Relaxed structures: Zr2CSn

Films of Zr2CSn with (11-20) faces were cut to different thicknesses. Each has the bulk's composition, and bare surfaces. Indices refer to the conventional cell of the ordered crystal (P63/mmc). The in-plane lattice was held at the bulk's, and all atoms relaxed.

The (11-20) surface of Zr2CSn (P63/mmc), 5.1 Å film, relaxed in PBE:
24
Lattice="14.6822 0 0 0 5.8547 0 0 0 16.3754" pbc="T T F"
Sn 3.671 0.623 6.612
Zr 8.475 1.09 6.579
Zr 13.548 1.09 6.579
Zr 1.134 4.765 6.579
Zr 6.207 4.765 6.579
Sn 11.012 5.232 6.612
C 0 2.927 6.663
C 7.341 2.927 6.663
C 0 0 8.188
C 7.341 0 8.188
Zr 1.314 1.966 8.188
Zr 6.027 1.966 8.188
Sn 11.012 2.013 8.188
Sn 3.671 3.841 8.188
Zr 8.655 3.889 8.188
Zr 13.368 3.889 8.188
C 0 2.927 9.713
C 7.341 2.927 9.713
Sn 3.671 0.623 9.764
Zr 8.475 1.09 9.796
Zr 13.548 1.09 9.796
Zr 1.134 4.765 9.796
Zr 6.207 4.765 9.796
Sn 11.012 5.232 9.764

The (11-20) surface of Zr2CSn (P63/mmc), 6.8 Å film, relaxed in PBE:
32
Lattice="14.6822 0 0 0 5.8547 0 0 0 18.0631" pbc="T T F"
Zr 8.481 1.106 6.535
Zr 13.542 1.106 6.535
Zr 1.14 4.748 6.535
Zr 6.201 4.748 6.535
Sn 3.671 0.706 6.697
C 0 2.927 6.69
C 7.341 2.927 6.69
Sn 11.012 5.149 6.697
Sn 11.012 2.095 7.877
Sn 3.671 3.759 7.877
C 0 0 8.123
C 7.341 0 8.123
Zr 1.267 1.954 8.232
Zr 6.074 1.954 8.232
Zr 8.608 3.901 8.232
Zr 13.415 3.901 8.232
Zr 8.608 0.973 9.832
Zr 13.415 0.973 9.832
Zr 1.267 4.881 9.832
Zr 6.074 4.881 9.832
C 0 2.927 9.94
C 7.341 2.927 9.94
Sn 3.671 0.832 10.186
Sn 11.012 5.023 10.186
C 0 0 11.373
C 7.341 0 11.373
Sn 11.012 2.221 11.366
Sn 3.671 3.633 11.366
Zr 1.14 1.821 11.528
Zr 6.201 1.821 11.528
Zr 8.481 4.034 11.528
Zr 13.542 4.034 11.528

The (11-20) surface of Zr2CSn (P63/mmc), 8.4 Å film, relaxed in PBE:
40
Lattice="14.6822 0 0 0 5.8547 0 0 0 19.7509" pbc="T T F"
Sn 3.671 0.725 6.468
Sn 11.012 5.129 6.468
Zr 8.504 1.087 6.568
Zr 13.519 1.087 6.568
Zr 1.163 4.767 6.568
Zr 6.178 4.767 6.568
C 0 2.927 6.671
C 7.341 2.927 6.671
Sn 11.012 1.98 8.021
Sn 3.671 3.875 8.021
C 0 0 8.154
C 7.341 0 8.154
Zr 1.282 1.95 8.172
Zr 6.06 1.95 8.172
Zr 8.623 3.905 8.172
Zr 13.401 3.905 8.172
Sn 3.671 0.882 9.875
Zr 8.573 0.996 9.875
Zr 13.451 0.996 9.875
C 0 2.927 9.875
C 7.341 2.927 9.875
Zr 1.232 4.859 9.875
Zr 6.11 4.859 9.875
Sn 11.012 4.972 9.875
C 0 0 11.597
C 7.341 0 11.597
Zr 1.282 1.95 11.579
Zr 6.06 1.95 11.579
Zr 8.623 3.905 11.579
Zr 13.401 3.905 11.579
Sn 11.012 1.98 11.73
Sn 3.671 3.875 11.73
C 0 2.927 13.08
C 7.341 2.927 13.08
Zr 8.504 1.087 13.183
Zr 13.519 1.087 13.183
Zr 1.163 4.767 13.183
Zr 6.178 4.767 13.183
Sn 3.671 0.725 13.283
Sn 11.012 5.129 13.283
